Relaxed structures: FeNiF4

Films of FeNiF4 with (010) faces were cut to different thicknesses. Each has the bulk's composition, and bare surfaces. Indices refer to the conventional cell of the ordered crystal (Cmmm). On the tetragonal axes of the simpler crystal in which Fe and Ni aren't told apart, (010) is of the type {110}. The in-plane lattice was held at the bulk's, and all atoms relaxed.

The (010) surface of FeNiF4 (Cmmm), 6.7 Å film, spin-polarized, relaxed in PBEsol (GPAW):
12
Lattice="3.0943 0 0 0 6.6383 0 0 0 19.0631" pbc="T T F"
F 0 0 6.44
Fe 1.547 0 7.674
F 1.547 2.044 7.784
F 1.547 4.594 7.784
Ni 0 3.319 7.963
F 0 0 9.045
F 0 3.319 10.018
Ni 0 0 11.1
F 1.547 1.275 11.279
F 1.547 5.363 11.279
Fe 1.547 3.319 11.389
F 0 3.319 12.623

The (010) surface of FeNiF4 (Cmmm), 10.1 Å film, spin-polarized, relaxed in PBEsol (GPAW):
18
Lattice="3.0943 0 0 0 6.6383 0 0 0 22.422" pbc="T T F"
F 0 0 6.529
F 1.547 2.046 7.73
F 1.547 4.593 7.73
Fe 1.547 0 7.758
Ni 0 3.319 7.845
F 0 0 9.158
F 0 3.319 9.879
Ni 0 0 11.211
F 1.547 1.313 11.211
Fe 1.547 3.319 11.211
F 1.547 5.325 11.211
F 0 3.319 12.543
F 0 0 13.264
Ni 0 3.319 14.577
Fe 1.547 0 14.664
F 1.547 2.046 14.692
F 1.547 4.593 14.692
F 0 0 15.893

The (010) surface of FeNiF4 (Cmmm), 13.4 Å film, spin-polarized, relaxed in PBEsol (GPAW):
24
Lattice="3.0943 0 0 0 6.6383 0 0 0 25.7809" pbc="T T F"
F 0 0 6.478
Fe 1.547 0 7.705
F 1.547 2.046 7.732
F 1.547 4.593 7.732
Ni 0 3.319 7.877
F 0 0 9.102
F 0 3.319 9.914
Ni 0 0 11.134
F 1.547 1.318 11.167
F 1.547 5.32 11.167
Fe 1.547 3.319 11.255
F 0 3.319 12.62
F 0 0 13.161
Fe 1.547 0 14.525
F 1.547 2.001 14.614
Ni 0 3.319 14.647
F 1.547 4.637 14.614
F 0 0 15.866
F 0 3.319 16.679
Ni 0 0 17.904
F 1.547 1.274 18.049
F 1.547 5.365 18.049
Fe 1.547 3.319 18.076
F 0 3.319 19.303
